Relaxed structures: Cd3SSeTe

One point defect at a time was put into Cd3SSeTe: Te-on-S antisite (site 2 of 2); Te-on-Se antisite (site 2 of 2); Cd interstitial. The perfect cell has 36 atoms. Its lattice was held, and the atoms relaxed.

Cd3SSeTe (P3m1), relaxed in PBE (VASP):
{"group": "P3m1", "cell": {"a": 4.421, "c": 21.687}, "sites": [["Cd", "1a", 0, 0, 0.1668], ["Cd", "1a", 0, 0, 0.503], ["Cd", "1a", 0, 0, 0.831], ["Cd", "1c", "2/3", "1/3", 0.016], ["Cd", "1c", "2/3", "1/3", 0.318], ["Cd", "1c", "2/3", "1/3", 0.6666], ["S", "1a", 0, 0, 0.2855], ["S", "1c", "2/3", "1/3", 0.1344], ["Se", "1a", 0, 0, 0.6265], ["Se", "1c", "2/3", "1/3", 0.7907], ["Te", "1a", 0, 0, 0.9629], ["Te", "1c", "2/3", "1/3", 0.4502]]}

A neutral Te-on-S antisite (site 2 of 2) in Cd3SSeTe (P3m1), 36-atom cell, relaxed in PBE (VASP):
{"group": "P31m", "cell": {"a": 7.657, "c": 21.687}, "sites": [["Cd", "1a", 0, 0, 0.0025], ["Cd", "1a", 0, 0, 0.3165], ["Cd", "1a", 0, 0, 0.6681], ["Cd", "2b", "1/3", "2/3", 0.0158], ["Cd", "2b", "1/3", "2/3", 0.3229], ["Cd", "2b", "1/3", "2/3", 0.6646], ["Cd", "3c", 0, 0.6435, 0.1711], ["Cd", "3c", 0, 0.6635, 0.8283], ["Cd", "3c", 0, 0.6708, 0.5039], ["S", "2b", "1/3", "2/3", 0.1339], ["S", "3c", 0, 0.662, 0.2892], ["Se", "1a", 0, 0, 0.7915], ["Se", "2b", "1/3", "2/3", 0.7881], ["Se", "3c", 0, 0.6687, 0.6269], ["Te", "1a", 0, 0, 0.1326], ["Te", "1a", 0, 0, 0.4489], ["Te", "2b", "1/3", "2/3", 0.4538], ["Te", "3c", 0, 0.6583, 0.9596]]}

A neutral Te-on-Se antisite (site 2 of 2) in Cd3SSeTe (P3m1), 36-atom cell, relaxed in PBE (VASP):
{"group": "P31m", "cell": {"a": 7.657, "c": 21.687}, "sites": [["Cd", "1a", 0, 0, 0.0149], ["Cd", "1a", 0, 0, 0.3187], ["Cd", "1a", 0, 0, 0.6607], ["Cd", "2b", "1/3", "2/3", 0.019], ["Cd", "2b", "1/3", "2/3", 0.3168], ["Cd", "2b", "1/3", "2/3", 0.6654], ["Cd", "3c", 0, 0.651, 0.8339], ["Cd", "3c", 0, 0.6646, 0.5013], ["Cd", "3c", 0, 0.6687, 0.1673], ["S", "1a", 0, 0, 0.1337], ["S", "2b", "1/3", "2/3", 0.1367], ["S", "3c", 0, 0.6677, 0.2857], ["Se", "2b", "1/3", "2/3", 0.7898], ["Se", "3c", 0, 0.664, 0.6245], ["Te", "1a", 0, 0, 0.4504], ["Te", "1a", 0, 0, 0.7912], ["Te", "2b", "1/3", "2/3", 0.4485], ["Te", "3c", 0, 0.6632, 0.9651]]}

A neutral Cd interstitial in Cd3SSeTe (P3m1), 36-atom cell, relaxed in PBE (VASP):
{"group": "P31m", "cell": {"a": 7.657, "c": 21.687}, "sites": [["Cd", "1a", 0, 0, 0.3816], ["Cd", "3c", 0, 0.3194, 0.5088], ["Cd", "3c", 0, 0.3331, 0.8318], ["Cd", "3c", 0, 0.3371, 0.1628], ["Cd", "3c", 0, 0.6667, 0.6699], ["Cd", "3c", 0, 0.6682, 0.0146], ["Cd", "3c", 0, 0.6709, 0.3112], ["S", "3c", 0, 0.3481, 0.2813], ["S", "3c", 0, 0.6698, 0.1323], ["Se", "3c", 0, 0.3324, 0.631], ["Se", "3c", 0, 0.6663, 0.7929], ["Te", "3c", 0, 0.3344, 0.9628], ["Te", "3c", 0, 0.652, 0.4531]]}
